Relaxed structures: CaAuAs

In CaAuAs, every Ca atom was replaced by Mg, Sr or Ba. Each began in the structure of CaAuAs, and the atoms and the lattice relaxed within its symmetry.

CaAuAs (P63mc), relaxed in AM05 (VASP):
{"group": "P6_3mc", "cell": {"a": 4.382, "c": 7.855}, "sites": [["As", "2b", "1/3", "2/3", 0.7397], ["Au", "2b", "1/3", "2/3", 0.261], ["Ca", "2a", 0, 0, 0.002]]}

CaAuAs (P63mc), relaxed in r2SCAN-L (VASP):
{"group": "P6_3mc", "cell": {"a": 4.442, "c": 7.903}, "sites": [["As", "2b", "1/3", "2/3", 0.7428], ["Au", "2b", "1/3", "2/3", 0.2582], ["Ca", "2a", 0, 0, 0.0017]]}

MgAuAs (P63mc), unstable to distortion according to a learned potential, relaxed in AM05 (VASP):
{"group": "P6_3mc", "cell": {"a": 4.288, "c": 7.189}, "sites": [["As", "2b", "1/3", "2/3", 0.8145], ["Au", "2b", "1/3", "2/3", 0.1823], ["Mg", "2a", 0, 0, 0.0059]]}

MgAuAs (P63mc), unstable to distortion according to a learned potential, relaxed in r2SCAN-L (VASP):
{"group": "P6_3mc", "cell": {"a": 4.28, "c": 7.541}, "sites": [["As", "2b", "1/3", "2/3", 0.8317], ["Au", "2b", "1/3", "2/3", 0.1774], ["Mg", "2a", 0, 0, 0.4936]]}

SrAuAs (P63/mmc), relaxed in r2SCAN-L (VASP):
{"group": "P6_3/mmc", "cell": {"a": 4.523, "c": 8.484}, "sites": [["As", "2d", "1/3", "2/3", 0.75], ["Au", "2c", "1/3", "2/3", 0.25], ["Sr", "2a", 0, 0, 0]]}

BaAuAs (P63/mmc), relaxed in AM05 (VASP):
{"group": "P6_3/mmc", "cell": {"a": 4.525, "c": 9.033}, "sites": [["As", "2d", "1/3", "2/3", 0.75], ["Au", "2c", "1/3", "2/3", 0.25], ["Ba", "2a", 0, 0, 0]]}

BaAuAs (P63/mmc), relaxed in r2SCAN (GPAW):
{"group": "P6_3/mmc", "cell": {"a": 4.589, "c": 9.157}, "sites": [["As", "2d", "1/3", "2/3", 0.75], ["Au", "2c", "1/3", "2/3", 0.25], ["Ba", "2a", 0, 0, 0]]}

BaAuAs (P63/mmc), relaxed in r2SCAN-L (VASP):
{"group": "P6_3/mmc", "cell": {"a": 4.61, "c": 9.047}, "sites": [["As", "2d", "1/3", "2/3", 0.75], ["Au", "2c", "1/3", "2/3", 0.25], ["Ba", "2a", 0, 0, 0]]}

SrAuAs (P63mc), held on the lattice of CaAuAs, relaxed in PBEsol (Quantum ESPRESSO):
{"group": "P6_3mc", "cell": {"a": 4.392, "c": 7.776}, "sites": [["As", "2b", "1/3", "2/3", 0.7531], ["Au", "2b", "1/3", "2/3", 0.2489], ["Sr", "2a", 0, 0, 0.0006]]}

SrAuAs (P63mc), held on the lattice of CaAuAs, relaxed in AM05 (VASP):
{"group": "P6_3mc", "cell": {"a": 4.381, "c": 7.861}, "sites": [["As", "2b", "1/3", "2/3", 0.751], ["Au", "2b", "1/3", "2/3", 0.2508], ["Sr", "2a", 0, 0, 0.0009]]}

SrAuAs (P63mc), held on the lattice of CaAuAs, relaxed in r2SCAN-L (VASP):
{"group": "P6_3mc", "cell": {"a": 4.444, "c": 7.903}, "sites": [["As", "2b", "1/3", "2/3", 0.7508], ["Au", "2b", "1/3", "2/3", 0.2509], ["Sr", "2a", 0, 0, 0.0009]]}
